Relaxed structures: TaNb5C6

In TaNb5C6, one C atom in 24 (site 3 of 3) was replaced by Si, P or S. All runs used one cell of 48 atoms, in which the atoms and the lattice relaxed.

TaNb5C6 (P-3m1), relaxed in r2SCAN:
{"group": "P-3m1", "cell": {"a": 3.168, "c": 15.504}, "sites": [["C", "2c", 0, 0, 0.2501], ["C", "2d", "1/3", "2/3", 0.4183], ["C", "2d", "1/3", "2/3", 0.9166], ["Nb", "1a", 0, 0, 0], ["Nb", "2d", "1/3", "2/3", 0.1672], ["Nb", "2d", "1/3", "2/3", 0.6669], ["Ta", "1b", 0, 0, 0.5]]}

TaNb5C6 (P-3m1), relaxed in PBEsol:
{"group": "P-3m1", "cell": {"a": 3.147, "c": 15.396}, "sites": [["C", "2c", 0, 0, 0.25], ["C", "2d", "1/3", "2/3", 0.4178], ["C", "2d", "1/3", "2/3", 0.9166], ["Nb", "1a", 0, 0, 0], ["Nb", "2d", "1/3", "2/3", 0.167], ["Nb", "2d", "1/3", "2/3", 0.6669], ["Ta", "1b", 0, 0, 0.5]]}

Si substituting for C (site 3 of 3) in TaNb5C6 (P-3m1), 1 in 24, relaxed in r2SCAN:
{"group": "P3m1", "cell": {"a": 6.375, "c": 15.631}, "sites": [["C", "1a", 0, 0, 0.4182], ["C", "1b", "1/3", "2/3", 0.2521], ["C", "1b", "1/3", "2/3", 0.7417], ["C", "1c", "2/3", "1/3", 0.0912], ["C", "1c", "2/3", "1/3", 0.5799], ["C", "3d", 0, 0.5, 0.9166], ["C", "3d", 0.1662, 0.3324, 0.5798], ["C", "3d", 0.1673, 0.3346, 0.0859], ["C", "3d", 0.3324, 0.1662, 0.2521], ["C", "3d", 0.3345, 0.1673, 0.7475], ["C", "3d", 0.5, 0, 0.4183], ["Nb", "1a", 0, 0, 0.1702], ["Nb", "1a", 0, 0, 0.6643], ["Nb", "1b", "1/3", "2/3", 0.9998], ["Nb", "1c", "2/3", "1/3", 0.3334], ["Nb", "1c", "2/3", "1/3", 0.8326], ["Nb", "3d", 0.0015, 0.5007, 0.665], ["Nb", "3d", 0.166, 0.3319, 0.3353], ["Nb", "3d", 0.1776, 0.3552, 0.8246], ["Nb", "3d", 0.3537, 0.1769, 0.0083], ["Nb", "3d", 0.5002, 0.0004, 0.1688], ["Si", "1a", 0, 0, 0.9162], ["Ta", "1b", "1/3", "2/3", 0.4996], ["Ta", "3d", 0.332, 0.166, 0.498]]}

Si substituting for C (site 3 of 3) in TaNb5C6 (P-3m1), 1 in 24, relaxed in PBEsol:
{"group": "P3m1", "cell": {"a": 6.332, "c": 15.52}, "sites": [["C", "1a", 0, 0, 0.4178], ["C", "1b", "1/3", "2/3", 0.252], ["C", "1b", "1/3", "2/3", 0.7415], ["C", "1c", "2/3", "1/3", 0.0915], ["C", "1c", "2/3", "1/3", 0.5803], ["C", "3d", 0, 0.5, 0.9167], ["C", "3d", 0.1663, 0.3325, 0.5802], ["C", "3d", 0.1672, 0.3343, 0.0857], ["C", "3d", 0.3324, 0.1662, 0.252], ["C", "3d", 0.3343, 0.1671, 0.7478], ["C", "3d", 0.5, 0, 0.4178], ["Nb", "1a", 0, 0, 0.1696], ["Nb", "1a", 0, 0, 0.6645], ["Nb", "1b", "1/3", "2/3", 0.0002], ["Nb", "1c", "2/3", "1/3", 0.3336], ["Nb", "1c", "2/3", "1/3", 0.8326], ["Nb", "3d", 0.0002, 0.5001, 0.1689], ["Nb", "3d", 0.0006, 0.5003, 0.6648], ["Nb", "3d", 0.1661, 0.3321, 0.3353], ["Nb", "3d", 0.1777, 0.3555, 0.8245], ["Nb", "3d", 0.3544, 0.1772, 0.0085], ["Si", "1a", 0, 0, 0.9163], ["Ta", "1b", "1/3", "2/3", 0.4994], ["Ta", "3d", 0.3322, 0.1661, 0.498]]}

P substituting for C (site 3 of 3) in TaNb5C6 (P-3m1), 1 in 24, relaxed in r2SCAN:
{"group": "P3m1", "cell": {"a": 6.374, "c": 15.615}, "sites": [["C", "1a", 0, 0, 0.4183], ["C", "1b", "1/3", "2/3", 0.2517], ["C", "1b", "1/3", "2/3", 0.7408], ["C", "1c", "2/3", "1/3", 0.0923], ["C", "1c", "2/3", "1/3", 0.5804], ["C", "3d", 0.0001, 0.5, 0.4182], ["C", "3d", 0.0001, 0.5001, 0.9166], ["C", "3d", 0.166, 0.3321, 0.5799], ["C", "3d", 0.167, 0.334, 0.0855], ["C", "3d", 0.3318, 0.1659, 0.2521], ["C", "3d", 0.334, 0.167, 0.7478], ["Nb", "1a", 0, 0, 0.1692], ["Nb", "1a", 0, 0, 0.6649], ["Nb", "1b", "1/3", "2/3", 0.9998], ["Nb", "1c", "2/3", "1/3", 0.3337], ["Nb", "1c", "2/3", "1/3", 0.8328], ["Nb", "3d", 0.0039, 0.502, 0.6655], ["Nb", "3d", 0.1662, 0.3323, 0.3354], ["Nb", "3d", 0.1793, 0.3586, 0.8249], ["Nb", "3d", 0.3583, 0.1792, 0.008], ["Nb", "3d", 0.5018, 0.0037, 0.1683], ["P", "1a", 0, 0, 0.9164], ["Ta", "1b", "1/3", "2/3", 0.4994], ["Ta", "3d", 0.3327, 0.1663, 0.4979]]}

P substituting for C (site 3 of 3) in TaNb5C6 (P-3m1), 1 in 24, relaxed in PBEsol:
{"group": "P3m1", "cell": {"a": 6.331, "c": 15.501}, "sites": [["C", "1a", 0, 0, 0.4179], ["C", "1b", "1/3", "2/3", 0.2515], ["C", "1b", "1/3", "2/3", 0.7411], ["C", "1c", "2/3", "1/3", 0.0921], ["C", "1c", "2/3", "1/3", 0.5808], ["C", "3d", 0, 0.5, 0.4178], ["C", "3d", 0, 0.5, 0.9166], ["C", "3d", 0.166, 0.3321, 0.5803], ["C", "3d", 0.1669, 0.3338, 0.0853], ["C", "3d", 0.3319, 0.1659, 0.2519], ["C", "3d", 0.3338, 0.1669, 0.7481], ["Nb", "1a", 0, 0, 0.1689], ["Nb", "1a", 0, 0, 0.665], ["Nb", "1b", "1/3", "2/3", 0.0002], ["Nb", "1c", "2/3", "1/3", 0.3338], ["Nb", "1c", "2/3", "1/3", 0.8327], ["Nb", "3d", 0.0027, 0.5013, 0.6653], ["Nb", "3d", 0.1663, 0.3326, 0.3352], ["Nb", "3d", 0.1788, 0.3576, 0.8252], ["Nb", "3d", 0.3571, 0.1785, 0.0078], ["Nb", "3d", 0.5012, 0.0024, 0.1685], ["P", "1a", 0, 0, 0.9164], ["Ta", "1b", "1/3", "2/3", 0.4993], ["Ta", "3d", 0.3329, 0.1664, 0.498]]}

S substituting for C (site 3 of 3) in TaNb5C6 (P-3m1), 1 in 24, relaxed in r2SCAN:
{"group": "P3m1", "cell": {"a": 6.37, "c": 15.634}, "sites": [["C", "1a", 0, 0, 0.4183], ["C", "1b", "1/3", "2/3", 0.2511], ["C", "1b", "1/3", "2/3", 0.7386], ["C", "1c", "2/3", "1/3", 0.0951], ["C", "1c", "2/3", "1/3", 0.581], ["C", "3d", 0, 0.5, 0.4183], ["C", "3d", 0.0003, 0.5001, 0.9163], ["C", "3d", 0.1658, 0.3317, 0.5798], ["C", "3d", 0.1665, 0.3331, 0.0849], ["C", "3d", 0.3312, 0.1656, 0.2522], ["C", "3d", 0.3332, 0.1666, 0.7482], ["Nb", "1a", 0, 0, 0.1694], ["Nb", "1a", 0, 0, 0.6646], ["Nb", "1b", "1/3", "2/3", 0.9985], ["Nb", "1c", "2/3", "1/3", 0.3333], ["Nb", "1c", "2/3", "1/3", 0.8342], ["Nb", "3d", 0.0032, 0.5016, 0.6654], ["Nb", "3d", 0.1671, 0.3343, 0.3363], ["Nb", "3d", 0.1825, 0.3649, 0.8235], ["Nb", "3d", 0.3661, 0.1831, 0.0093], ["Nb", "3d", 0.5016, 0.0032, 0.1683], ["S", "1a", 0, 0, 0.9167], ["Ta", "1b", "1/3", "2/3", 0.4999], ["Ta", "3d", 0.3339, 0.1669, 0.4972]]}

S substituting for C (site 3 of 3) in TaNb5C6 (P-3m1), 1 in 24, relaxed in PBEsol:
{"group": "P3m1", "cell": {"a": 6.328, "c": 15.509}, "sites": [["C", "1a", 0, 0, 0.4179], ["C", "1b", "1/3", "2/3", 0.251], ["C", "1b", "1/3", "2/3", 0.7395], ["C", "1c", "2/3", "1/3", 0.094], ["C", "1c", "2/3", "1/3", 0.5813], ["C", "3d", 0, 0.5, 0.4178], ["C", "3d", 0.0001, 0.5001, 0.9165], ["C", "3d", 0.1659, 0.3318, 0.5803], ["C", "3d", 0.1665, 0.333, 0.0847], ["C", "3d", 0.3314, 0.1657, 0.252], ["C", "3d", 0.3332, 0.1666, 0.7486], ["Nb", "1a", 0, 0, 0.1688], ["Nb", "1a", 0, 0, 0.6649], ["Nb", "1b", "1/3", "2/3", 0.9991], ["Nb", "1c", "2/3", "1/3", 0.3335], ["Nb", "1c", "2/3", "1/3", 0.8338], ["Nb", "3d", 0.0027, 0.5013, 0.6653], ["Nb", "3d", 0.1669, 0.3339, 0.3357], ["Nb", "3d", 0.1815, 0.363, 0.8242], ["Nb", "3d", 0.3636, 0.1818, 0.0088], ["Nb", "3d", 0.5013, 0.0027, 0.1684], ["S", "1a", 0, 0, 0.9166], ["Ta", "1b", "1/3", "2/3", 0.4997], ["Ta", "3d", 0.3337, 0.1668, 0.4976]]}
